Relaxed structures: CrPt2Pd

In CrPt2Pd, every Pt atom was replaced by Ni, Cu or Au. Each began in the structure of CrPt2Pd, and the atoms and the lattice relaxed within its symmetry.

CrPt2Pd (P4/mmm), spin-polarized, relaxed in vdW-DF-cx (VASP):
{"group": "P4/mmm", "cell": {"a": 3.861, "c": 3.857}, "sites": [["Cr", "1a", 0, 0, 0], ["Pd", "1c", 0.5, 0.5, 0], ["Pt", "2e", 0, 0.5, 0.5]]}

CrPt2Pd (P4/mmm), spin-polarized, relaxed in r2SCAN+rVV10 (our DFT code):
{"group": "P4/mmm", "cell": {"a": 3.877, "c": 3.868}, "sites": [["Cr", "1a", 0, 0, 0], ["Pd", "1c", 0.5, 0.5, 0], ["Pt", "2e", 0, 0.5, 0.5]]}

CrPt2Pd (P4/mmm), spin-polarized, relaxed in HSE12 (our DFT code):
{"group": "P4/mmm", "cell": {"a": 3.926, "c": 3.862}, "sites": [["Cr", "1a", 0, 0, 0], ["Pd", "1c", 0.5, 0.5, 0], ["Pt", "2e", 0, 0.5, 0.5]]}

CrPt2Pd (P4/mmm), spin-polarized, relaxed in HSE06 (our DFT code):
{"group": "P4/mmm", "cell": {"a": 3.925, "c": 3.861}, "sites": [["Cr", "1a", 0, 0, 0], ["Pd", "1c", 0.5, 0.5, 0], ["Pt", "2e", 0, 0.5, 0.5]]}

CrNi2Pd (P4/mmm), spin-polarized, relaxed in vdW-DF-cx (VASP):
{"group": "P4/mmm", "cell": {"a": 3.648, "c": 3.59}, "sites": [["Cr", "1a", 0, 0, 0], ["Ni", "2e", 0, 0.5, 0.5], ["Pd", "1c", 0.5, 0.5, 0]]}

CrNi2Pd (P4/mmm), spin-polarized, relaxed in r2SCAN+rVV10 (our DFT code):
{"group": "P4/mmm", "cell": {"a": 3.665, "c": 3.622}, "sites": [["Cr", "1a", 0, 0, 0], ["Ni", "2e", 0, 0.5, 0.5], ["Pd", "1c", 0.5, 0.5, 0]]}

CrCu2Pd (P4/mmm), spin-polarized, relaxed in PBEsol (our DFT code):
{"group": "P4/mmm", "cell": {"a": 3.738, "c": 3.693}, "sites": [["Cr", "1a", 0, 0, 0], ["Cu", "2e", 0, 0.5, 0.5], ["Pd", "1c", 0.5, 0.5, 0]]}

CrCu2Pd (P4/mmm), spin-polarized, relaxed in vdW-DF-cx (VASP):
{"group": "P4/mmm", "cell": {"a": 3.747, "c": 3.714}, "sites": [["Cr", "1a", 0, 0, 0], ["Cu", "2e", 0, 0.5, 0.5], ["Pd", "1c", 0.5, 0.5, 0]]}

CrCu2Pd (P4/mmm), spin-polarized, relaxed in r2SCAN+rVV10 (our DFT code):
{"group": "P4/mmm", "cell": {"a": 3.744, "c": 3.733}, "sites": [["Cr", "1a", 0, 0, 0], ["Cu", "2e", 0, 0.5, 0.5], ["Pd", "1c", 0.5, 0.5, 0]]}

CrCu2Pd (P4/mmm), spin-polarized, relaxed in HSE12 (our DFT code):
{"group": "P4/mmm", "cell": {"a": 3.829, "c": 3.78}, "sites": [["Cr", "1a", 0, 0, 0], ["Cu", "2e", 0, 0.5, 0.5], ["Pd", "1c", 0.5, 0.5, 0]]}

CrCu2Pd (P4/mmm), spin-polarized, relaxed in HSE06 (our DFT code):
{"group": "P4/mmm", "cell": {"a": 3.815, "c": 3.788}, "sites": [["Cr", "1a", 0, 0, 0], ["Cu", "2e", 0, 0.5, 0.5], ["Pd", "1c", 0.5, 0.5, 0]]}

CrAu2Pd (P4/mmm), spin-polarized, relaxed in vdW-DF-cx (VASP):
{"group": "P4/mmm", "cell": {"a": 3.982, "c": 3.973}, "sites": [["Au", "2e", 0, 0.5, 0.5], ["Cr", "1a", 0, 0, 0], ["Pd", "1c", 0.5, 0.5, 0]]}

CrAu2Pd (P4/mmm), spin-polarized, relaxed in r2SCAN+rVV10 (our DFT code):
{"group": "P4/mmm", "cell": {"a": 3.99, "c": 4.0}, "sites": [["Au", "2e", 0, 0.5, 0.5], ["Cr", "1a", 0, 0, 0], ["Pd", "1c", 0.5, 0.5, 0]]}

CrAu2Pd (P4/mmm), spin-polarized, relaxed in HSE12 (our DFT code):
{"group": "P4/mmm", "cell": {"a": 4.048, "c": 4.015}, "sites": [["Au", "2e", 0, 0.5, 0.5], ["Cr", "1a", 0, 0, 0], ["Pd", "1c", 0.5, 0.5, 0]]}

CrAu2Pd (P4/mmm), spin-polarized, relaxed in LDA (SIESTA):
{"group": "P4/mmm", "cell": {"a": 3.958, "c": 3.879}, "sites": [["Au", "2e", 0, 0.5, 0.5], ["Cr", "1a", 0, 0, 0], ["Pd", "1c", 0.5, 0.5, 0]]}

CrCu2Pd (P4/mmm), held on the lattice of CrPt2Pd, spin-polarized, relaxed in r2SCAN (our DFT code):
{"group": "P4/mmm", "cell": {"a": 3.893, "c": 3.887}, "sites": [["Cr", "1a", 0, 0, 0], ["Cu", "2e", 0, 0.5, 0.5], ["Pd", "1c", 0.5, 0.5, 0]]}

CrCu2Pd (P4/mmm), held on the lattice of CrPt2Pd, spin-polarized, relaxed in PBEsol (our DFT code):
{"group": "P4/mmm", "cell": {"a": 3.851, "c": 3.85}, "sites": [["Cr", "1a", 0, 0, 0], ["Cu", "2e", 0, 0.5, 0.5], ["Pd", "1c", 0.5, 0.5, 0]]}

CrCu2Pd (P4/mmm), held on the lattice of CrPt2Pd, spin-polarized, relaxed in vdW-DF-cx (VASP):
{"group": "P4/mmm", "cell": {"a": 3.861, "c": 3.857}, "sites": [["Cr", "1a", 0, 0, 0], ["Cu", "2e", 0, 0.5, 0.5], ["Pd", "1c", 0.5, 0.5, 0]]}

CrCu2Pd (P4/mmm), held on the lattice of CrPt2Pd, spin-polarized, relaxed in r2SCAN+rVV10 (our DFT code):
{"group": "P4/mmm", "cell": {"a": 3.877, "c": 3.868}, "sites": [["Cr", "1a", 0, 0, 0], ["Cu", "2e", 0, 0.5, 0.5], ["Pd", "1c", 0.5, 0.5, 0]]}

CrCu2Pd (P4/mmm), held on the lattice of CrPt2Pd, spin-polarized, relaxed in HSE12 (our DFT code):
{"group": "P4/mmm", "cell": {"a": 3.926, "c": 3.862}, "sites": [["Cr", "1a", 0, 0, 0], ["Cu", "2e", 0, 0.5, 0.5], ["Pd", "1c", 0.5, 0.5, 0]]}

CrCu2Pd (P4/mmm), held on the lattice of CrPt2Pd, spin-polarized, relaxed in HSE06 (our DFT code):
{"group": "P4/mmm", "cell": {"a": 3.925, "c": 3.861}, "sites": [["Cr", "1a", 0, 0, 0], ["Cu", "2e", 0, 0.5, 0.5], ["Pd", "1c", 0.5, 0.5, 0]]}
